Relaxed structures: ScHfZnIn

Films of ScHfZnIn with (110) faces were cut to different thicknesses. Each has the bulk's composition, and bare surfaces. The in-plane lattice was held at the bulk's, and all atoms relaxed.

ScHfZnIn (P4mm), relaxed in PBEsol (VASP):
{"group": "P4mm", "cell": {"a": 3.15, "c": 7.791}, "sites": [["Hf", "1a", 0, 0, 0.4577], ["In", "1b", 0.5, 0.5, 0.7298], ["Sc", "1a", 0, 0, 0.0001], ["Zn", "1b", 0.5, 0.5, 0.2323]]}

The (110) surface of ScHfZnIn (P4mm), 4.5 Å film, relaxed in r2SCAN (VASP):
8
Lattice="7.8848 0 0 0 4.4876 0 0 0 15.2276" pbc="T T F"
In 2.117 0 6.393
Sc 0.073 2.244 6.363
Hf 4.178 2.244 6.595
Zn 6.091 0 6.724
Zn 6.091 2.244 8.504
Hf 4.178 0 8.633
In 2.117 2.244 8.834
Sc 0.073 0 8.864

The (110) surface of ScHfZnIn (P4mm), 4.5 Å film, relaxed in PBEsol (VASP):
8
Lattice="7.7927 0 0 0 4.4535 0 0 0 15.2276" pbc="T T F"
In 2.084 0 6.394
Sc 0.073 2.227 6.397
Hf 4.125 2.227 6.612
Zn 6.032 0 6.723
Zn 6.032 2.227 8.505
Hf 4.125 0 8.616
Sc 0.073 0 8.831
In 2.084 2.227 8.834

The (110) surface of ScHfZnIn (P4mm), 6.7 Å film, relaxed in r2SCAN (VASP):
12
Lattice="7.8848 0 0 0 4.4876 0 0 0 17.4553" pbc="T T F"
Sc 7.875 2.244 6.315
In 2.141 0 6.358
Zn 6.03 0 6.537
Hf 4.329 2.244 6.665
Sc 0.008 0 8.728
Hf 4.188 0 8.728
In 2.059 2.244 8.728
Zn 6.145 2.244 8.728
Hf 4.329 2.244 10.79
Zn 6.03 0 10.918
In 2.141 0 11.097
Sc 7.875 2.244 11.141

The (110) surface of ScHfZnIn (P4mm), 6.7 Å film, relaxed in PBEsol (VASP):
12
Lattice="7.7927 0 0 0 4.4535 0 0 0 17.4553" pbc="T T F"
In 2.108 0 6.377
Sc 7.784 2.227 6.353
Zn 5.976 0 6.556
Hf 4.265 2.227 6.697
Sc 0.012 0 8.728
Hf 4.143 0 8.728
In 2.021 2.227 8.728
Zn 6.087 2.227 8.728
Hf 4.265 2.227 10.758
Zn 5.976 0 10.9
In 2.108 0 11.078
Sc 7.784 2.227 11.103

The (110) surface of ScHfZnIn (P4mm), 8.9 Å film, relaxed in r2SCAN (VASP):
16
Lattice="7.8848 0 0 0 4.4876 0 0 0 19.6829" pbc="T T F"
Sc 7.875 2.244 6.25
In 2.194 0 6.346
Zn 6.013 0 6.557
Hf 4.357 2.244 6.702
Sc 7.879 0 8.647
In 2.05 2.244 8.644
Hf 4.205 0 8.797
Zn 6.116 2.244 8.782
Zn 6.116 0 10.901
Hf 4.205 2.244 10.886
In 2.05 0 11.039
Sc 7.879 2.244 11.036
Hf 4.357 0 12.98
Zn 6.013 2.244 13.126
In 2.194 2.244 13.337
Sc 7.875 0 13.433

The (110) surface of ScHfZnIn (P4mm), 8.9 Å film, relaxed in PBEsol (VASP):
16
Lattice="7.7927 0 0 0 4.4535 0 0 0 19.6829" pbc="T T F"
Sc 7.778 2.227 6.298
In 2.164 0 6.375
Zn 5.949 0 6.571
Hf 4.297 2.227 6.732
Sc 7.791 0 8.651
In 2.016 2.227 8.663
Hf 4.159 0 8.806
Zn 6.059 2.227 8.792
Zn 6.059 0 10.891
Hf 4.159 2.227 10.877
In 2.016 0 11.02
Sc 7.791 2.227 11.032
Hf 4.297 0 12.95
Zn 5.949 2.227 13.111
In 2.164 2.227 13.308
Sc 7.778 0 13.385
